Relaxed structures: Zr3S

Films of Zr3S were cut with (100) or (110) faces. Each has the bulk's composition, and bare surfaces. The in-plane lattice was held at the bulk's, and all atoms relaxed.

Zr3S (I-4), relaxed in PBEsol:
{"group": "I-4", "cell": {"a": 10.737, "c": 5.205}, "sites": [["S", "8g", 0.039, 0.7083, 0.0252], ["Zr", "8g", 0.0234, 0.6361, 0.5207], ["Zr", "8g", 0.0859, 0.1057, 0.7365], ["Zr", "8g", 0.18, 0.217, 0.2395]]}

The (100) surface of Zr3S (I-4), 10.7 Å film, relaxed in r2SCAN:
32
Lattice="10.8805 0 0 0 5.2649 0 0 0 23.2361" pbc="T T F"
S 7.576 4.13 6.741
Zr 7.016 1.458 6.77
Zr 1.006 2.538 7.25
Zr 9.995 5.173 7.467
Zr 5.103 3.835 7.704
Zr 2.384 0.016 8.098
S 4.94 1.2 8.364
Zr 8.92 2.614 8.573
Zr 7.348 0.004 9.301
S 0.513 3.814 9.4
Zr 3.038 2.66 9.658
Zr 0.334 1.211 10.138
Zr 6.337 2.694 10.442
Zr 4.294 5.26 10.661
S 8.603 1.448 11.183
Zr 9.421 4.065 11.255
Zr 1.459 4.065 11.982
S 2.278 1.448 12.054
Zr 6.586 5.26 12.576
Zr 4.544 2.694 12.795
Zr 10.545 1.211 13.1
Zr 7.843 2.66 13.579
S 10.367 3.815 13.838
Zr 3.532 0.004 13.936
Zr 1.961 2.614 14.664
S 5.941 1.2 14.873
Zr 8.495 0.016 15.14
Zr 5.777 3.835 15.533
Zr 0.886 5.173 15.77
Zr 9.876 2.537 15.987
Zr 3.865 1.457 16.467
S 3.304 4.13 16.496

The (100) surface of Zr3S (I-4), 10.7 Å film, relaxed in PBEsol:
32
Lattice="10.7367 -0.0002 0 -0.0001 5.2045 0 0 0 23.2361" pbc="T T F"
Zr 6.897 1.425 6.833
S 7.481 4.072 6.808
Zr 0.991 2.51 7.305
Zr 9.863 5.109 7.527
Zr 5.026 3.801 7.737
Zr 2.357 0.028 8.131
S 4.866 1.196 8.418
Zr 8.805 2.578 8.609
Zr 7.249 5.202 9.322
S 0.505 3.777 9.426
Zr 2.997 2.644 9.687
Zr 0.353 1.202 10.161
Zr 6.25 2.646 10.44
Zr 4.229 0.013 10.676
S 8.487 1.425 11.184
Zr 9.298 4.008 11.239
Zr 1.439 4.008 11.998
S 2.25 1.425 12.054
Zr 6.508 0.013 12.561
Zr 4.486 2.646 12.797
Zr 10.383 1.201 13.076
Zr 7.739 2.643 13.55
S 10.232 3.777 13.811
Zr 3.488 5.202 13.915
Zr 1.931 2.578 14.627
S 5.871 1.197 14.82
Zr 8.381 0.027 15.106
Zr 5.711 3.801 15.501
Zr 0.873 5.109 15.71
Zr 9.745 2.51 15.932
Zr 3.838 1.425 16.404
S 3.256 4.072 16.429

The (110) surface of Zr3S (I-4), 15.2 Å film, relaxed in r2SCAN:
32
Lattice="8.1316 0.0044 0 -1.7072 4.9805 0 0 0 26.6205" pbc="T T F"
Zr 2.43 3.743 6.551
Zr 5.663 3.352 6.674
S 5.982 0.701 6.809
Zr 0.428 1.382 7.014
S 0.014 4.074 7.471
Zr 3.509 1.358 7.945
Zr 6.578 2.169 9.222
Zr 4.219 4.123 9.273
Zr 1.432 3.208 9.62
Zr 0.809 0.21 9.743
Zr 3.776 1.387 10.949
S 6.512 0.697 11.417
S 0.488 4.522 12.044
Zr 6.085 3.366 12.075
Zr 0.688 1.782 12.429
Zr 3.046 3.896 12.504
Zr 3.336 1.213 14.116
Zr 6.495 0.989 14.191
Zr -0.446 3.91 14.544
S 4.972 3.276 14.576
S 0.854 1.54 15.202
Zr 2.592 3.764 15.671
Zr 5.656 4.655 16.877
Zr 5.032 1.659 17
Zr 2.27 0.673 17.347
Zr -0.101 2.662 17.397
Zr 2.821 3.905 18.675
S 5.621 3.213 19.149
Zr 6.946 0.833 19.605
S 1.27 1.868 19.811
Zr -0.104 4.159 19.946
Zr 3.916 1.47 20.069

The (110) surface of Zr3S (I-4), 15.2 Å film, relaxed in PBEsol:
32
Lattice="8.0257 0 0 -1.6876 4.9233 0 0 0 26.6205" pbc="T T F"
Zr 2.438 3.695 6.62
Zr 5.619 3.329 6.779
S 5.914 0.706 6.934
Zr 0.442 1.396 7.075
S 0.051 4.057 7.536
Zr 3.484 1.324 8.019
Zr 6.515 2.138 9.283
Zr 4.168 4.088 9.327
Zr 1.421 3.186 9.666
Zr 0.808 0.211 9.779
Zr 3.746 1.354 10.988
S 6.417 0.691 11.453
S 0.483 4.458 12.05
Zr 6.011 3.336 12.089
Zr 0.687 1.75 12.443
Zr 3.01 3.841 12.526
Zr 3.292 1.186 14.094
Zr 6.41 0.96 14.177
Zr -0.456 3.871 14.53
S 4.91 3.224 14.57
S 0.846 1.533 15.166
Zr 2.549 3.695 15.632
Zr 5.571 4.595 16.841
Zr 4.949 1.645 16.954
Zr 2.226 0.671 17.292
Zr -0.119 2.615 17.337
Zr 2.775 3.831 18.6
S 5.497 3.172 19.083
Zr 6.82 0.832 19.544
S 1.235 1.854 19.685
Zr -0.142 4.105 19.84
Zr 3.834 1.423 19.999
